Cr4CN3 (Pmmm)

Cr4CN3 was built from Ti4CN3 (Pmmm; itself made from TiN by substitution) by replacing Ti by Cr.

Method
Quantum ESPRESSO relaxed the cell in PBEsol, with GBRV 1.5 ultrasoft PBEsol pseudopotentials, cutoffs of 40 Ry for the orbitals and 320 Ry for the density, and Gaussian smearing of 0.1 eV. A copy was also relaxed with the machine-learned potential MACE-MPA-0.

Computing times, on virtual CPUs of a shared server
Method | k-points | One run
PBEsol (Quantum ESPRESSO) | 12×9×6 | 4.7 min on 8 CPUs
MACE-MPA-0 | n/a | under 1 s on 1 CPU
One run is the wall time to compute the 8-atom cell from scratch, at fixed geometry with those k-points, plus any analysis of its bands, orbitals and charges, which differs between methods.

The density of states is a broadened average over interpolated bands, and can be 20% or more from the value at the Fermi level itself. The formation energy's elemental references include diamond-cubic C. The spins were started parallel, and another order may lie lower.

Structure
data_Cr4CN3
_symmetry_space_group_name_H-M 'Pmmm'
_symmetry_Int_Tables_number 47
_cell_length_a 2.87
_cell_length_b 4.033
_cell_length_c 5.752
_cell_angle_alpha 90
_cell_angle_beta 90
_cell_angle_gamma 90
loop_
_atom_site_label
_atom_site_fract_x
_atom_site_fract_y
_atom_site_fract_z
C1 0 0.5 0
N1 0.5 0 0.2512
N2 0 0.5 0.5
Cr1 0 0 0
Cr2 0.5 0.5 0.2358
Cr3 0 0 0.5

Properties
Formation energy (eV/atom): PBEsol gives −0.366, MACE-MPA-0 gives −0.315
Spin moment per atom (μB): PBEsol gives 0.81
Volume per atom (Å³): PBEsol gives 8.32, MACE-MPA-0 gives 8.34
Density of states at E_F (states/eV per atom): PBEsol gives 0.80

It has no band gap in PBEsol, and the states at the Fermi level are mainly Cr d.

Stability
At 0 K, MACE-MPA-0 finds it unstable against strain.